Monoclinic TiTa2VS8 from first principles

TiTa2VS8 was built from HfTa2VS8 (P2/m; itself made from HfS2 by substitution) by replacing Hf by Ti.

Our DFT code relaxed the cell in r2SCAN+D3(BJ), with our DFT code's soft PAW datasets, plane waves to 500 eV, Gaussian smearing of 0.1 eV. That geometry also served for the hybrid HSE06+D3(BJ) (our DFT code).

Computing times, on virtual CPUs of a shared AMD EPYC server
Method | k-points | One run
r2SCAN+D3(BJ) (our DFT code) | 6×10×3 | 1.8 min on 2 CPUs
r2SCAN+D3(BJ) (VASP) | 6×10×3 | not given
r2SCAN+rVV10 (our DFT code) | 6×10×3 | 74 s on 2 CPUs
HSE03 (our DFT code) | 3×6×2 | 2.7 min on 2 CPUs
HSE06+D3(BJ) (our DFT code) | 6×10×3 | 1.7 min on 12 CPUs
PBEsol+DMFT (w2dynamics) | 10×6×4 | not given
One run is the wall time to compute the 12-atom cell from scratch, at fixed geometry with those k-points, plus any analysis of its bands, orbitals and charges, which differs between methods. DMFT's k-points and times are for primitive cells, which can have fewer atoms, and one run covers its bands and all the iterations of its loop.

r2SCAN+D3(BJ) tends to overstate a metal's moments. The formation energy's elemental references include the S8 molecule. HSE06+D3(BJ) tends to make a metal's bands too wide and its moments too large, so a GGA is often nearer to measurement. The density of states is a broadened average over interpolated bands, and can be 20% or more from the value at the Fermi level itself. Bulk TiTa2VS8 was computed with parallel spins. At its relaxed geometry under rVV10, the lower of two antiparallel starts ends within 15 meV per magnetic atom, so the true order is left open. That test may not hold for r2SCAN+D3(BJ), which finds much larger moments.

data_TiTa2VS8
_symmetry_space_group_name_H-M 'P2/m'
_symmetry_Int_Tables_number 10
_cell_length_a 5.86
_cell_length_b 3.371
_cell_length_c 11.588
_cell_angle_alpha 90
_cell_angle_beta 90.09
_cell_angle_gamma 90
loop_
_atom_site_label
_atom_site_fract_x
_atom_site_fract_y
_atom_site_fract_z
S1 0.1651 0.5 0.1251
S2 0.1632 0.5 0.6226
S3 0.6696 0 0.1279
S4 0.3303 0 0.3734
V1 0 0 0.5
Ti1 0 0 0
Ta1 0.5 0.5 0.5
Ta2 0.5 0.5 0

Formation energy (eV/atom): r2SCAN+D3(BJ) gives −1.333
Spin moment per atom (μB): r2SCAN+D3(BJ) gives 0.16, HSE06+D3(BJ) gives 0.16
Volume per atom (Å³): r2SCAN+D3(BJ) gives 19.08
Density of states within 0.4 eV of E_F (states/eV per atom): r2SCAN+D3(BJ) gives 0.41, HSE06+D3(BJ) gives 0.20

It has no band gap in r2SCAN+D3(BJ), and the states at the Fermi level are mainly S p, Ta d, V d and Ti d. It has none in HSE06+D3(BJ) either. Dynamical mean-field theory (PBEsol+DMFT in w2dynamics; U = 3.7 eV and J = 0.57 eV on Ti d; U = 4.9 eV and J = 0.64 eV on V d; a static U of 3 eV on S p) describes the paramagnet at 600 K. Such results depend on U and J, and some true Mott insulators stay metals. The paramagnet is a metal whose quasiparticles are damped, so its mass enhancement is rough. It has a mass enhancement of 2.4 and unscreened d moments of up to 1.6 μB.